Relaxed structures: TaN

Films of TaN with (10-10) faces were cut to different thicknesses. Each has the bulk's composition, and bare surfaces. The in-plane lattice was held at the bulk's, and all atoms relaxed.

The (10-10) surface of TaN (P-62m), 7.4 Å film, relaxed in LDA:
10
Lattice="5.148 0 0 0 2.8764 0 0 0 18.9444" pbc="T T F"
Ta 2.472 1.438 6.693
N 1.028 0 6.798
N 3.63 0 7.654
Ta 0.002 1.438 8
N 0.588 0 9.472
Ta 2.618 0 9.472
Ta 0.002 1.438 10.944
N 3.63 0 11.291
N 1.028 0 12.147
Ta 2.472 1.438 12.251

The (10-10) surface of TaN (P-62m), 11.9 Å film, relaxed in LDA:
16
Lattice="5.148 0 0 0 2.8764 0 0 0 23.4028" pbc="T T F"
Ta 2.475 1.438 6.67
N 1.033 0 6.804
N 3.622 0 7.659
Ta 5.143 1.438 8.006
N 0.565 0 9.484
Ta 2.593 0 9.451
Ta 0.008 1.438 10.971
N 3.591 0 11.212
N 1.017 0 12.191
Ta 2.582 1.438 12.432
N 3.139 0 13.918
Ta 0.019 0 13.952
Ta 2.569 1.438 15.397
N 1.048 0 15.744
N 3.607 0 16.599
Ta 5.049 1.438 16.733

The (10-10) surface of TaN (P-62m), 16.3 Å film, relaxed in LDA:
22
Lattice="5.148 0 0 0 2.8764 0 0 0 27.8611" pbc="T T F"
Ta 2.47 1.438 6.675
N 1.027 0 6.8
N 3.617 0 7.661
Ta 5.14 1.438 8.006
N 0.565 0 9.484
Ta 2.591 0 9.454
Ta 0.007 1.438 10.966
N 3.591 0 11.22
N 1.021 0 12.181
Ta 2.583 1.438 12.441
Ta 0.006 0 13.931
N 3.129 0 13.931
Ta 2.583 1.438 15.42
N 1.021 0 15.68
N 3.591 0 16.642
Ta 0.007 1.438 16.895
N 0.565 0 18.377
Ta 2.591 0 18.407
Ta 5.14 1.438 19.855
N 3.617 0 20.2
N 1.027 0 21.061
Ta 2.47 1.438 21.186
